Relaxed structures: K2NaSbO4

One point defect at a time was put into K2NaSbO4: K vacancy (site 2 of 2); Sb vacancy. The perfect cell has 32 atoms. Its lattice was held, and the atoms relaxed.

K2NaSbO4 (I-4), relaxed in r2SCAN+D3(BJ):
{"group": "I-4", "cell": {"a": 6.167, "c": 7.424}, "sites": [["K", "2a", 0, 0, 0], ["K", "2d", 0, 0.5, 0.75], ["Na", "2b", 0, 0, 0.5], ["O", "8g", 0.1584, 0.2981, 0.3879], ["Sb", "2c", 0, 0.5, 0.25]]}

A neutral K vacancy (site 2 of 2) in K2NaSbO4 (I-4), 32-atom cell, spin-polarized, relaxed in r2SCAN:
{"group": "I-4", "cell": {"a": 8.73, "c": 15.218}, "sites": [["K", "2b", 0, 0, 0.5], ["K", "2c", 0, 0.5, 0.25], ["K", "2d", 0, 0.5, 0.75], ["K", "8g", 0.2234, 0.2419, 0.9015], ["Na", "8g", 0.2393, 0.7465, 0.8614], ["O", "8g", 0.0042, 0.8192, 0.3346], ["O", "8g", 0.0091, 0.8123, 0.7954], ["O", "8g", 0.0349, 0.3251, 0.0811], ["O", "8g", 0.0381, 0.3265, 0.5587], ["Sb", "4e", 0, 0, 0.2661], ["Sb", "4f", 0, 0.5, 0.0119]]}

A neutral K vacancy (site 2 of 2) in K2NaSbO4 (I-4), 32-atom cell, spin-polarized, relaxed in PBEsol:
{"group": "I-4", "cell": {"a": 8.635, "c": 15.701}, "sites": [["K", "2b", 0, 0, 0.5], ["K", "2c", 0, 0.5, 0.25], ["K", "2d", 0, 0.5, 0.75], ["K", "8g", 0.2231, 0.2455, 0.893], ["Na", "8g", 0.2365, 0.7472, 0.8669], ["O", "8g", 0.0078, 0.8171, 0.3346], ["O", "8g", 0.0126, 0.81, 0.7927], ["O", "8g", 0.0285, 0.3221, 0.0824], ["O", "8g", 0.0339, 0.3239, 0.5552], ["Sb", "4e", 0, 0, 0.2678], ["Sb", "4f", 0, 0.5, 0.0146]]}

A neutral K vacancy (site 2 of 2) in K2NaSbO4 (I-4), 32-atom cell, spin-polarized, relaxed in r2SCAN+D3(BJ):
{"group": "I-4", "cell": {"a": 8.722, "c": 14.848}, "sites": [["K", "2b", 0, 0, 0.5], ["K", "2c", 0, 0.5, 0.25], ["K", "2d", 0, 0.5, 0.75], ["K", "8g", 0.2232, 0.24, 0.9078], ["Na", "8g", 0.2408, 0.7453, 0.856], ["O", "8g", 0.0001, 0.8185, 0.3347], ["O", "8g", 0.0044, 0.8113, 0.7971], ["O", "8g", 0.0381, 0.325, 0.0814], ["O", "8g", 0.0401, 0.3264, 0.5608], ["Sb", "4e", 0, 0, 0.2649], ["Sb", "4f", 0, 0.5, 0.0111]]}

A neutral Sb vacancy in K2NaSbO4 (I-4), 32-atom cell, spin-polarized, relaxed in r2SCAN:
{"group": "I-4", "cell": {"a": 8.73, "c": 15.218}, "sites": [["K", "4e", 0, 0, 0.2252], ["K", "4f", 0, 0.5, 0.0175], ["K", "8g", 0.2226, 0.2345, 0.6175], ["Na", "8g", 0.2304, 0.2373, 0.3912], ["O", "8g", 0.0147, 0.8204, 0.0692], ["O", "8g", 0.0196, 0.825, 0.5119], ["O", "8g", 0.0224, 0.321, 0.3181], ["O", "8g", 0.0371, 0.3261, 0.8212], ["Sb", "2a", 0, 0, 0], ["Sb", "2c", 0, 0.5, 0.25], ["Sb", "2d", 0, 0.5, 0.75]]}

A neutral Sb vacancy in K2NaSbO4 (I-4), 32-atom cell, spin-polarized, relaxed in PBEsol:
{"group": "I-4", "cell": {"a": 8.635, "c": 15.701}, "sites": [["K", "4e", 0, 0, 0.2175], ["K", "4f", 0, 0.5, 0.0259], ["K", "8g", 0.2176, 0.2347, 0.6152], ["Na", "8g", 0.2299, 0.2336, 0.3903], ["O", "8g", 0.0142, 0.8185, 0.0681], ["O", "8g", 0.0184, 0.8245, 0.5079], ["O", "8g", 0.0191, 0.3193, 0.3177], ["O", "8g", 0.0348, 0.3227, 0.8193], ["Sb", "2a", 0, 0, 0], ["Sb", "2c", 0, 0.5, 0.25], ["Sb", "2d", 0, 0.5, 0.75]]}

A neutral Sb vacancy in K2NaSbO4 (I-4), 32-atom cell, spin-polarized, relaxed in r2SCAN+D3(BJ):
{"group": "I-4", "cell": {"a": 8.722, "c": 14.848}, "sites": [["K", "4e", 0, 0, 0.2305], ["K", "4f", 0, 0.5, 0.0134], ["K", "8g", 0.225, 0.2353, 0.6192], ["Na", "8g", 0.2302, 0.2379, 0.3927], ["O", "8g", 0.014, 0.8197, 0.0703], ["O", "8g", 0.0175, 0.8255, 0.5128], ["O", "8g", 0.0233, 0.3199, 0.3185], ["O", "8g", 0.0374, 0.326, 0.8227], ["Sb", "2a", 0, 0, 0], ["Sb", "2c", 0, 0.5, 0.25], ["Sb", "2d", 0, 0.5, 0.75]]}
